CuNiAl4Ru4 (P4/m)

CuNiAl4Ru4 was derived from CuAl4 (C2/m; itself made from Al by substitution) by making a 1 + 1 superlattice of Al and Ru (010) planes ({110} on the underlying cubic axes), then replacing 50% of the Cu by Ni in an ordered pattern.

The geometry is from r2SCAN (VASP, 500 eV cutoff) under symmetry constraints. Single-point runs followed with LDA (GPAW). Values from PBEsol (VASP) and the machine-learned potential PET-OMat-S follow a separate relaxation.

Computing times, on virtual CPUs of a shared Intel Xeon server
Method | k-points | One run
r2SCAN (VASP) | 11×5×5 | not given
r2SCAN (GPAW) | 11×5×5 | 2.6 min on 8 CPUs
PBEsol (VASP) | 11×5×5 | not given
LDA (GPAW) | 11×5×5 | 3.4 min on 2 CPUs
MS-PBEl (VASP) | 11×5×5 | not given
r2SCAN+rVV10 (VASP) | 11×5×5 | not given
PET-OMat-S | n/a | under 1 s on 1 CPU
One run is the wall time to compute the 10-atom cell from scratch, at fixed geometry with those k-points, plus any analysis of its bands, orbitals and charges, which differs between methods.

The properties listed below are for a state with no moment on Ni. The density of states is a broadened average over interpolated bands, and can be 20% or more from the value at the Fermi level itself.

data_CuNiAl4Ru4
_symmetry_space_group_name_H-M 'P4/m'
_symmetry_Int_Tables_number 83
_cell_length_a 6.565
_cell_length_b 6.565
_cell_length_c 2.99
_cell_angle_alpha 90
_cell_angle_beta 90
_cell_angle_gamma 90
loop_
_atom_site_label
_atom_site_fract_x
_atom_site_fract_y
_atom_site_fract_z
Ru1 0.3949 0.2007 0
Al1 0.1003 0.3014 0.5
Ni1 0 0 0
Cu1 0.5 0.5 0.5

Property | r2SCAN | PBEsol | PET-OMat-S | LDA
Formation energy (eV/atom) | −0.505 | −0.440 | −0.437 | n/a
Volume per atom (Å³) | 12.89 | 12.79 | 13.18 | n/a
Bulk modulus (GPa) | n/a | n/a | 184 | n/a
Density of states within 0.4 eV of E_F (states/eV per atom) | 0.68 | 0.72 | n/a | 0.74

It has no band gap in r2SCAN, and the states at the Fermi level are mainly Ru d.

At 0 K, PET-OMat-S finds no imaginary vibration in a supercell of 20 atoms.